Computed properties of Pd3Au2Ag (Amm2)

This crystal was modelled from Pt3Au2Ag (Amm2; itself made from PtAu by substitution) by replacing Pt by Pd.

Method
The geometry is from PBEsol (our DFT code, 420 eV cutoff) under symmetry constraints. Values from the machine-learned potential PET-OMat-S follow a separate relaxation.

Computing times, on virtual CPUs of a shared Intel Xeon (Granite Rapids) server
Method | k-points | One run
PBEsol (our DFT code) | 12×7×12 | 4.3 min on 1 CPU
TPSS (VASP) | 12×7×12 | not given
PET-OMat-S | n/a | under 1 s on 1 CPU
One run is the wall time to compute the 6-atom cell from scratch, at fixed geometry with those k-points, plus any analysis of its bands, orbitals and charges, which differs between methods.

The density of states is a broadened average over interpolated bands, and can be 20% or more from the value at the Fermi level itself.

Properties
Property | Method and value
Formation energy (eV/atom) | PBEsol gives −0.047, PET-OMat-S gives −0.069
Volume per atom (Å³) | PBEsol gives 15.69, PET-OMat-S gives 16.57
Bulk modulus (GPa) | PET-OMat-S gives 142
Density of states within 0.4 eV of E_F (states/eV per atom) | PBEsol gives 0.60

It has no band gap in PBEsol, and the states at the Fermi level are mainly Pd d.

Stability
At 0 K, PET-OMat-S finds no imaginary vibration in a supercell of 48 atoms.

Structure
data_Pd3Au2Ag
_symmetry_space_group_name_H-M 'Amm2'
_symmetry_Int_Tables_number 38
_cell_length_a 4.64
_cell_length_b 2.786
_cell_length_c 14.567
_cell_angle_alpha 90
_cell_angle_beta 90
_cell_angle_gamma 90
loop_
_atom_site_label
_atom_site_fract_x
_atom_site_fract_y
_atom_site_fract_z
Ag1 0.5 0 0.3331
Pd1 0 0 0.8891
Pd2 0 0 0.2228
Pd3 0 0 0.5554
Au1 0.5 0 0.999
Au2 0.5 0 0.6673